Crystal record: Ti5Zn3 (Cmmm)

This crystal was built from Ti5Al3 (Cmmm) by replacing Al by Zn.

Method
We optimised the atoms and lattice with plane-wave r2SCAN in our DFT code, keeping the symmetry. We then ran the hybrid HISS+SOC (our DFT code) on the result. For comparison we relaxed it with the hybrid HSE06 (our DFT code) and PBEsol (our DFT code).

Computing times, on virtual CPUs of a shared AMD EPYC server
Method | k-points | One run
r2SCAN (our DFT code) | 6×6×9 | 50 s on 1 CPU
r2SCAN (VASP) | 6×6×9 | not given
PBEsol (our DFT code) | 6×6×9 | 37 s on 1 CPU
TM (VASP) | 6×6×9 | not given
HISS+SOC (our DFT code) | 5×5×7 | 7 min on 12 CPUs
HSE06 (our DFT code) | 5×5×7 | 46 s on 4 CPUs
One run is the wall time to compute the 8-atom cell from scratch, at fixed geometry with those k-points, plus any analysis of its bands, orbitals and charges, which differs between methods.

HSE06 tends to make a metal's bands too wide and its moments too large, so a GGA is often nearer to measurement. HISS+SOC tends to make a metal's bands too wide and its moments too large, so a GGA is often nearer to measurement. HISS is a doubly range-separated hybrid on PBE, with exact exchange only at middle range. The density of states is a broadened average over interpolated bands, and can be 20% or more from the value at the Fermi level itself.

Structure
The crystal is orthorhombic (Cmmm). Its primitive cell in extended XYZ format, in Å:
8
Lattice="4.0314 -3.8586 0 4.0314 3.8586 0 0 0 4.0403" pbc="T T T"
Zn 4.031 0 0
Zn 1.993 0 2.02
Zn 6.07 0 2.02
Ti 0 0 0
Ti 2.016 1.929 0
Ti 2.016 -1.929 0
Ti 4.031 -1.925 2.02
Ti 4.031 1.925 2.02

Properties
Formation energy (eV/atom): r2SCAN gives −0.136, HSE06 gives −0.071, PBEsol gives −0.139
Volume per atom (Å³): r2SCAN gives 15.71, HSE06 gives 15.89, PBEsol gives 15.28
Bulk modulus (GPa): PBEsol gives 118
Density of states at E_F (states/eV per atom): r2SCAN gives 0.89, HSE06 gives 0.57, PBEsol gives 1.00, HISS+SOC gives 0.53
Shear modulus (GPa): PBEsol gives 53
Debye temperature from elasticity (K): PBEsol gives 403
Highest phonon at Γ (cm⁻¹): PBEsol gives 280

It has no band gap in r2SCAN, and the states at the Fermi level are mainly Ti d. It has none in HISS+SOC or HSE06 either. The machine-learned potential PET-OMAD-S disagrees on the shear modulus, giving 34 GPa.

Stability
At 0 K, PBEsol finds no imaginary vibration at the zone centre.